Relaxed structures: Ba3Zr2O7

One point defect at a time was put into Ba3Zr2O7: O vacancy (site 2 of 3); O vacancy (site 3 of 3); Zr vacancy. The perfect cell has 24 atoms. Its lattice was held, and the atoms relaxed.

A neutral O vacancy (site 2 of 3) in Ba3Zr2O7 (I4/mmm), 24-atom cell, spin-polarized, relaxed in r2SCAN:
{"group": "Cmmm", "cell": {"a": 5.945, "b": 21.854, "c": 5.945}, "sites": [["Ba", "2a", 0, 0, 0], ["Ba", "2c", 0, 0.5, 0.5], ["Ba", "4i", 0, 0.1851, 0], ["Ba", "4j", 0, 0.314, 0.5], ["O", "2d", 0, 0, 0.5], ["O", "4i", 0, 0.3063, 0], ["O", "4j", 0, 0.1929, 0.5], ["O", "16r", 0.249, 0.4037, 0.2489], ["Zr", "4i", 0, 0.4008, 0], ["Zr", "4j", 0, 0.0969, 0.5]]}

A neutral O vacancy (site 2 of 3) in Ba3Zr2O7 (I4/mmm), 24-atom cell, spin-polarized, relaxed in PBE:
{"group": "Cmmm", "cell": {"a": 5.979, "b": 21.934, "c": 5.979}, "sites": [["Ba", "2a", 0, 0, 0], ["Ba", "2c", 0, 0.5, 0.5], ["Ba", "4i", 0, 0.1847, 0], ["Ba", "4j", 0, 0.3142, 0.5], ["O", "2d", 0, 0, 0.5], ["O", "4i", 0, 0.3057, 0], ["O", "4j", 0, 0.1932, 0.5], ["O", "16r", 0.2488, 0.4036, 0.2486], ["Zr", "4i", 0, 0.3997, 0], ["Zr", "4j", 0, 0.0971, 0.5]]}

A neutral O vacancy (site 3 of 3) in Ba3Zr2O7 (I4/mmm), 24-atom cell, relaxed in r2SCAN:
23
Lattice="4.2035 4.2035 0 4.2035 -4.2035 0 -2.1017 -2.1017 -10.927" pbc="T T T"
Ba 2.102 -2.102 -10.907
O 0 0 -10.92
Ba 2.102 2.102 -10.918
O 2.105 -4.205 -8.839
O -0.002 -2.099 -8.839
O 4.205 -2.105 -8.839
Zr 0 0 -8.77
O 2.099 0.002 -8.839
Zr 4.203 0 -8.81
Ba 2.102 2.102 -6.947
Ba 2.102 -2.102 -6.842
O 0 0 -6.714
O 4.203 0 -6.729
O 2.102 -2.102 -4.211
Ba 0 0 -4.056
Ba 4.203 0 -4.067
Zr 2.102 -2.102 -2.133
O 4.215 -2.102 -2.103
O 2.101 0.012 -2.103
O 6.306 -0.012 -2.103
O 4.192 2.102 -2.103
Zr 2.102 2.102 -2.028
O 2.102 -2.102 -0.007

A neutral O vacancy (site 3 of 3) in Ba3Zr2O7 (I4/mmm), 24-atom cell, relaxed in PBE:
23
Lattice="4.2279 4.2279 0 4.2279 -4.2279 0 -2.1139 -2.1139 -10.967" pbc="T T T"
O 0 0 -10.961
Ba 2.114 2.114 -10.958
Ba 2.114 -2.114 -10.945
O 2.118 -4.23 -8.866
O -0.002 -2.11 -8.866
O 4.23 -2.118 -8.866
O 2.11 0.002 -8.866
Zr 0 0 -8.794
Zr 4.228 0 -8.838
Ba 2.114 2.114 -6.976
Ba 2.114 -2.114 -6.867
O 0 0 -6.733
O 4.228 0 -6.75
O 2.114 -2.114 -4.233
Ba 0 0 -4.073
Ba 4.228 0 -4.086
Zr 2.114 -2.114 -2.147
O 4.24 -2.115 -2.116
O 2.113 0.013 -2.116
O 6.343 -0.013 -2.116
O 4.215 2.115 -2.116
Zr 2.114 2.114 -2.032
O 2.114 -2.114 -0.006

A neutral Zr vacancy in Ba3Zr2O7 (I4/mmm), 24-atom cell, spin-polarized, relaxed in r2SCAN:
23
Lattice="4.2035 4.2035 0 4.2035 -4.2035 0 -2.1017 -2.1017 -10.927" pbc="T T T"
O 4.203 0 -10.895
O 0 0 -10.832
O 2.106 -4.209 -8.787
O -0.005 -2.098 -8.787
O 4.209 -2.106 -8.787
Zr 0 0 -8.767
O 2.098 0.005 -8.787
Zr 4.203 0 -8.796
Ba 2.102 2.102 -6.938
Ba 2.102 -2.102 -6.842
O 0 0 -6.713
O 4.203 0 -6.697
O 2.102 2.102 -4.488
O 2.102 -2.102 -4.224
Ba 4.203 0 -3.965
Ba 0 0 -3.935
Zr 2.102 -2.102 -2.107
O 4.131 -2.106 -2.104
O 2.098 -0.072 -2.104
O 6.309 0.072 -2.104
O 4.276 2.106 -2.104
Ba 0 0 -0.116
Ba 4.203 0 -0.116

A neutral Zr vacancy in Ba3Zr2O7 (I4/mmm), 24-atom cell, spin-polarized, relaxed in PBE:
23
Lattice="4.2279 4.2279 0 4.2279 -4.2279 0 -2.1139 -2.1139 -10.967" pbc="T T T"
O 4.228 0 -10.932
O 0 0 -10.839
O 2.11 -4.228 -8.798
O 0 -2.118 -8.798
O 4.228 -2.11 -8.798
Zr 0 0 -8.818
O 2.118 0 -8.798
Zr 4.228 0 -8.821
Ba 2.114 -2.114 -6.874
Ba 2.114 2.114 -6.934
O 0 0 -6.707
O 4.228 0 -6.715
O 2.114 2.114 -4.533
O 2.114 -2.114 -4.258
Ba 0 0 -3.961
Ba 4.228 0 -3.969
Zr 2.114 -2.114 -2.138
O 4.151 -2.115 -2.111
O 2.112 -0.077 -2.111
O 6.343 0.077 -2.111
O 4.304 2.115 -2.111
Ba 0 0 -0.165
Ba 4.228 0 -0.164
